Relaxed structures: TiMoN2

The Ti and Mo atoms of TiMoN2 were arranged in different patterns on the sites that they share. All patterns used one cell of 16 atoms with 8 of these sites, and the atoms and the lattice relaxed.

TiMoN2 (P-6m2), P-6m2 order with 12% unlike pairs, relaxed in PBE (VASP):
{"group": "P-6m2", "cell": {"a": 2.882, "c": 11.052}, "sites": [["Mo", "2g", 0, 0, 0.3714], ["N", "1c", "1/3", "2/3", 0], ["N", "1d", "1/3", "2/3", 0.5], ["N", "2i", "2/3", "1/3", 0.2415], ["Ti", "2g", 0, 0, 0.1216]]}

TiMoN2 (P3m1), unstable to distortion according to a learned potential, relaxed in PBE (VASP):
{"group": "P3m1", "cell": {"a": 2.889, "c": 22.02}, "sites": [["Mo", "1a", 0, 0, 0.3087], ["Mo", "1a", 0, 0, 0.5606], ["Mo", "1a", 0, 0, 0.6892], ["Mo", "1a", 0, 0, 0.8174], ["N", "1b", "1/3", "2/3", 0.1226], ["N", "1b", "1/3", "2/3", 0.3736], ["N", "1b", "1/3", "2/3", 0.6253], ["N", "1b", "1/3", "2/3", 0.8825], ["N", "1c", "2/3", "1/3", 0.0038], ["N", "1c", "2/3", "1/3", 0.2434], ["N", "1c", "2/3", "1/3", 0.4956], ["N", "1c", "2/3", "1/3", 0.7532], ["Ti", "1a", 0, 0, 0.0632], ["Ti", "1a", 0, 0, 0.1833], ["Ti", "1a", 0, 0, 0.4347], ["Ti", "1a", 0, 0, 0.9429]]}

TiMoN2 (P-6m2), P-6m2 order with 6% unlike pairs, unstable to distortion according to a learned potential, relaxed in PBE (VASP):
{"group": "P-6m2", "cell": {"a": 2.901, "c": 21.884}, "sites": [["Mo", "2g", 0, 0, 0.3067], ["Mo", "2g", 0, 0, 0.4357], ["N", "1e", "2/3", "1/3", 0], ["N", "1f", "2/3", "1/3", 0.5], ["N", "2h", "1/3", "2/3", 0.1193], ["N", "2h", "1/3", "2/3", 0.3714], ["N", "2i", "2/3", "1/3", 0.2411], ["Ti", "2g", 0, 0, 0.0597], ["Ti", "2g", 0, 0, 0.1809]]}
